Relaxed structures: Y8Ge5Sn

The amount of Al in Y8Ge5Sn was varied, by putting it in place of one Ge atom (site 1 of 2) in cells of 56, 28 and 14 atoms. In each cell the atoms and the lattice relaxed.

Y8Ge5Sn (I-4), relaxed in LDA (VASP):
{"group": "I-4", "cell": {"a": 8.759, "c": 8.709}, "sites": [["Ge", "2c", 0, 0.5, 0.25], ["Ge", "8g", 0.1272, 0.2504, 0.6263], ["Sn", "2a", 0, 0, 0], ["Y", "8g", 0.066, 0.1858, 0.3117], ["Y", "8g", 0.0696, 0.3258, 0.9403]]}

Y8Ge5Sn (I-4), relaxed in r2SCAN+D3(BJ) (our DFT code):
{"group": "I-4", "cell": {"a": 8.899, "c": 8.841}, "sites": [["Ge", "2c", 0, 0.5, 0.25], ["Ge", "8g", 0.1266, 0.2507, 0.6256], ["Sn", "2a", 0, 0, 0], ["Y", "8g", 0.064, 0.187, 0.3124], ["Y", "8g", 0.0685, 0.324, 0.9386]]}

Y8Ge5Sn (I-4), relaxed in OFR2 (VASP):
{"group": "I-4", "cell": {"a": 8.869, "c": 8.809}, "sites": [["Ge", "2c", 0, 0.5, 0.25], ["Ge", "8g", 0.1267, 0.2506, 0.6256], ["Sn", "2a", 0, 0, 0], ["Y", "8g", 0.0639, 0.1871, 0.3124], ["Y", "8g", 0.0684, 0.3238, 0.9385]]}

Y8Ge5Sn (I-4), relaxed in HSE06 (our DFT code):
{"group": "I-4", "cell": {"a": 8.947, "c": 8.882}, "sites": [["Ge", "2c", 0, 0.5, 0.25], ["Ge", "8g", 0.1266, 0.2509, 0.6254], ["Sn", "2a", 0, 0, 0], ["Y", "8g", 0.0632, 0.1874, 0.3127], ["Y", "8g", 0.0683, 0.3233, 0.9381]]}

Al substituting for Ge (site 1 of 2) in Y8Ge5Sn (I-4), 5% Al, relaxed in r2SCAN (our DFT code):
{"group": "I-4", "cell": {"a": 12.674, "c": 17.79}, "sites": [["Al", "2b", 0, 0, 0.5], ["Ge", "2a", 0, 0, 0], ["Ge", "2c", 0, 0.5, 0.25], ["Ge", "2d", 0, 0.5, 0.75], ["Ge", "8g", 0.0611, 0.1882, 0.6878], ["Ge", "8g", 0.0611, 0.6877, 0.4375], ["Ge", "8g", 0.0611, 0.188, 0.1875], ["Ge", "8g", 0.0614, 0.6881, 0.9378], ["Sn", "8g", 0.2494, 0.7504, 0.1254], ["Y", "8g", 0.0538, 0.1223, 0.8436], ["Y", "8g", 0.054, 0.1231, 0.3439], ["Y", "8g", 0.0544, 0.6221, 0.0943], ["Y", "8g", 0.0549, 0.6226, 0.5937], ["Y", "8g", 0.124, 0.1878, 0.0312], ["Y", "8g", 0.1247, 0.6874, 0.7813], ["Y", "8g", 0.1249, 0.6875, 0.2815], ["Y", "8g", 0.1269, 0.1919, 0.5317]]}

Al substituting for Ge (site 1 of 2) in Y8Ge5Sn (I-4), 5% Al, relaxed in PBEsol (our DFT code):
{"group": "I-4", "cell": {"a": 12.512, "c": 17.577}, "sites": [["Al", "2b", 0, 0, 0.5], ["Ge", "2a", 0, 0, 0], ["Ge", "2c", 0, 0.5, 0.25], ["Ge", "2d", 0, 0.5, 0.75], ["Ge", "8g", 0.0604, 0.6888, 0.4379], ["Ge", "8g", 0.0608, 0.1882, 0.688], ["Ge", "8g", 0.0609, 0.1885, 0.1875], ["Ge", "8g", 0.0612, 0.6885, 0.9381], ["Sn", "8g", 0.2494, 0.7503, 0.1255], ["Y", "8g", 0.0523, 0.1221, 0.8445], ["Y", "8g", 0.0527, 0.1232, 0.344], ["Y", "8g", 0.0529, 0.6219, 0.0951], ["Y", "8g", 0.0536, 0.6224, 0.5946], ["Y", "8g", 0.1237, 0.1894, 0.0306], ["Y", "8g", 0.1246, 0.6888, 0.7811], ["Y", "8g", 0.1246, 0.6891, 0.2811], ["Y", "8g", 0.1268, 0.1939, 0.5313]]}

Al substituting for Ge (site 1 of 2) in Y8Ge5Sn (I-4), 10% Al, relaxed in r2SCAN (our DFT code):
{"group": "P-4", "cell": {"a": 8.975, "c": 8.9}, "sites": [["Al", "1a", 0, 0, 0], ["Ge", "1d", 0.5, 0.5, 0.5], ["Ge", "4h", 0.1272, 0.7514, 0.6252], ["Ge", "4h", 0.2505, 0.3729, 0.8754], ["Sn", "2g", 0, 0.5, 0.252], ["Y", "4h", 0.0661, 0.6813, 0.9372], ["Y", "4h", 0.07, 0.8234, 0.3134], ["Y", "4h", 0.188, 0.4384, 0.5631], ["Y", "4h", 0.3225, 0.4329, 0.1882]]}

Al substituting for Ge (site 1 of 2) in Y8Ge5Sn (I-4), 10% Al, relaxed in PBEsol (our DFT code):
{"group": "P-4", "cell": {"a": 8.858, "c": 8.794}, "sites": [["Al", "1a", 0, 0, 0], ["Ge", "1d", 0.5, 0.5, 0.5], ["Ge", "4h", 0.1278, 0.7515, 0.6255], ["Ge", "4h", 0.2502, 0.3713, 0.876], ["Sn", "2g", 0, 0.5, 0.2523], ["Y", "4h", 0.0679, 0.6795, 0.9383], ["Y", "4h", 0.0717, 0.8246, 0.3129], ["Y", "4h", 0.1866, 0.4368, 0.5624], ["Y", "4h", 0.3241, 0.4317, 0.1898]]}

Al substituting for Ge (site 1 of 2) in Y8Ge5Sn (I-4), 20% Al, relaxed in r2SCAN (our DFT code):
{"group": "I-4", "cell": {"a": 9.0, "c": 8.911}, "sites": [["Al", "2c", 0, 0.5, 0.25], ["Ge", "8g", 0.1282, 0.2511, 0.6243], ["Sn", "2a", 0, 0, 0], ["Y", "8g", 0.0646, 0.1811, 0.3129], ["Y", "8g", 0.0693, 0.3223, 0.9369]]}

Al substituting for Ge (site 1 of 2) in Y8Ge5Sn (I-4), 20% Al, relaxed in PBEsol (our DFT code):
{"group": "I-4", "cell": {"a": 8.878, "c": 8.808}, "sites": [["Al", "2c", 0, 0.5, 0.25], ["Ge", "8g", 0.1294, 0.2512, 0.6241], ["Sn", "2a", 0, 0, 0], ["Y", "8g", 0.0659, 0.1792, 0.3119], ["Y", "8g", 0.0712, 0.3236, 0.9372]]}

Al substituting for Ge (site 1 of 2) in Y8Ge5Sn (I-4), 20% Al, relaxed in LDA (VASP):
{"group": "I-4", "cell": {"a": 8.796, "c": 8.74}, "sites": [["Al", "2c", 0, 0.5, 0.25], ["Ge", "8g", 0.1295, 0.2513, 0.624], ["Sn", "2a", 0, 0, 0], ["Y", "8g", 0.0665, 0.1787, 0.3115], ["Y", "8g", 0.072, 0.3243, 0.9374]]}

Al substituting for Ge (site 1 of 2) in Y8Ge5Sn (I-4), 20% Al, relaxed in r2SCAN+D3(BJ) (our DFT code):
{"group": "I-4", "cell": {"a": 8.947, "c": 8.866}, "sites": [["Al", "2c", 0, 0.5, 0.25], ["Ge", "8g", 0.1284, 0.251, 0.6243], ["Sn", "2a", 0, 0, 0], ["Y", "8g", 0.0652, 0.1806, 0.3124], ["Y", "8g", 0.0698, 0.3228, 0.9373]]}

Al substituting for Ge (site 1 of 2) in Y8Ge5Sn (I-4), 20% Al, relaxed in OFR2 (VASP):
{"group": "I-4", "cell": {"a": 8.922, "c": 8.831}, "sites": [["Al", "2c", 0, 0.5, 0.25], ["Ge", "8g", 0.1288, 0.251, 0.6244], ["Sn", "2a", 0, 0, 0], ["Y", "8g", 0.065, 0.1804, 0.3126], ["Y", "8g", 0.0697, 0.3226, 0.937]]}

Al substituting for Ge (site 1 of 2) in Y8Ge5Sn (I-4), 20% Al, relaxed in HSE06 (our DFT code):
{"group": "I-4", "cell": {"a": 9.0, "c": 8.907}, "sites": [["Al", "2c", 0, 0.5, 0.25], ["Ge", "8g", 0.1284, 0.251, 0.6244], ["Sn", "2a", 0, 0, 0], ["Y", "8g", 0.0647, 0.1813, 0.3127], ["Y", "8g", 0.0692, 0.322, 0.9369]]}
